Relaxed structures: ScInGaN3

In ScInGaN3, one Ga atom in 4 was replaced by Al, Si or Zn. All runs used one cell of 24 atoms, in which the atoms and the lattice relaxed.

Al substituting for Ga in ScInGaN3 (P3m1), 1 in 4, relaxed in PBEsol (Quantum ESPRESSO):
{"group": "P3m1", "cell": {"a": 6.305, "c": 7.621}, "sites": [["Al", "1a", 0, 0, 0.3371], ["Ga", "3d", 0.5001, 0.0002, 0.339], ["In", "1c", "2/3", "1/3", 0.0046], ["In", "3d", 0.1667, 0.3335, 0.0017], ["N", "1a", 0, 0, 0.8223], ["N", "1b", "1/3", "2/3", 0.1872], ["N", "1c", "2/3", "1/3", 0.4926], ["N", "3d", 0.0003, 0.5001, 0.8222], ["N", "3d", 0.1636, 0.3272, 0.4914], ["N", "3d", 0.3278, 0.1639, 0.1882], ["Sc", "1b", "1/3", "2/3", 0.6551], ["Sc", "3d", 0.3331, 0.1665, 0.6578]]}

Si substituting for Ga in ScInGaN3 (P3m1), 1 in 4, relaxed in PBEsol (Quantum ESPRESSO):
{"group": "P3m1", "cell": {"a": 6.269, "c": 7.677}, "sites": [["Ga", "3d", 0.5015, 0.003, 0.3381], ["In", "1c", "2/3", "1/3", 0.0001], ["In", "3d", 0.1665, 0.333, 0.0028], ["N", "1a", 0, 0, 0.8245], ["N", "1b", "1/3", "2/3", 0.1886], ["N", "1c", "2/3", "1/3", 0.4891], ["N", "3d", 0.002, 0.501, 0.8213], ["N", "3d", 0.1559, 0.3117, 0.4831], ["N", "3d", 0.314, 0.157, 0.1945], ["Sc", "1b", "1/3", "2/3", 0.6547], ["Sc", "3d", 0.3336, 0.1668, 0.6598], ["Si", "1a", 0, 0, 0.3442]]}

Zn substituting for Ga in ScInGaN3 (P3m1), 1 in 4, spin-polarized, relaxed in PBEsol (Quantum ESPRESSO):
{"group": "P3m1", "cell": {"a": 6.338, "c": 7.629}, "sites": [["Ga", "3d", 0.001, 0.5005, 0.3397], ["In", "1c", "2/3", "1/3", 0.9997], ["In", "3d", 0.1659, 0.3319, 0.0035], ["N", "1a", 0, 0, 0.8215], ["N", "1b", "1/3", "2/3", 0.1851], ["N", "1c", "2/3", "1/3", 0.494], ["N", "3d", 0.1702, 0.3404, 0.4959], ["N", "3d", 0.3418, 0.1709, 0.1826], ["N", "3d", 0.5, 0.0001, 0.8222], ["Sc", "1b", "1/3", "2/3", 0.6607], ["Sc", "3d", 0.3317, 0.1659, 0.6546], ["Zn", "1a", 0, 0, 0.3433]]}
